Relaxed structures: In6AsSb5

One point defect at a time was put into In6AsSb5: In vacancy (site 1 of 3); As-on-Sb antisite (site 1 of 3). The perfect cell has 24 atoms. Its lattice was held, and the atoms relaxed.

A neutral In vacancy (site 1 of 3) in In6AsSb5 (P-4m2), 24-atom cell, relaxed in PBE (VASP):
23
Lattice="-4.6597 4.6597 0 -4.6597 -4.6597 0 4.6597 0 19.5576" pbc="T T T"
In -4.66 -2.33 1.669
In -4.66 2.33 1.669
Sb -2.33 -2.344 3.373
Sb -2.33 2.344 3.373
In -6.99 0 5.122
In -2.33 0 5.082
Sb -4.644 0 6.79
Sb -0.016 0 6.79
In -4.66 -2.33 8.557
In -4.66 2.33 8.557
As -2.33 -2.373 9.988
As -2.33 2.373 9.988
In -2.33 0 11.28
Sb -4.958 0 12.65
Sb 0.298 0 12.65
In 0 -2.33 14.35
In 0 2.33 14.35
Sb -2.33 -2.278 16.087
Sb -2.33 2.278 16.087
In 2.33 0 17.739
In -2.33 0 17.853
Sb 0.028 0 19.508
Sb 4.632 0 19.508

A neutral As-on-Sb antisite (site 1 of 3) in In6AsSb5 (P-4m2), 24-atom cell, relaxed in PBE (VASP):
24
Lattice="-4.6597 4.6597 0 -4.6597 -4.6597 0 4.6597 0 19.5576" pbc="T T T"
In -4.626 -2.33 1.609
In -4.693 2.33 1.609
Sb -2.33 -2.33 3.328
Sb -2.33 2.33 3.264
In -6.99 -0.022 4.983
In -2.33 0.022 4.983
Sb -4.66 0 6.664
Sb 0 0 6.664
In -4.641 -2.33 8.347
In -4.679 2.33 8.347
As -2.33 -2.33 9.845
As -2.33 2.33 9.789
In -2.33 0.03 11.288
In 2.33 -0.03 11.288
Sb -4.66 0 12.968
Sb 0 0 12.968
In -0.092 -2.33 14.648
In 0.092 2.33 14.648
As -2.33 -2.33 16.222
Sb -2.33 2.33 16.225
In -2.33 -0.095 17.798
In 2.33 0.095 17.798
Sb -4.66 0 19.483
Sb 0 0 19.483
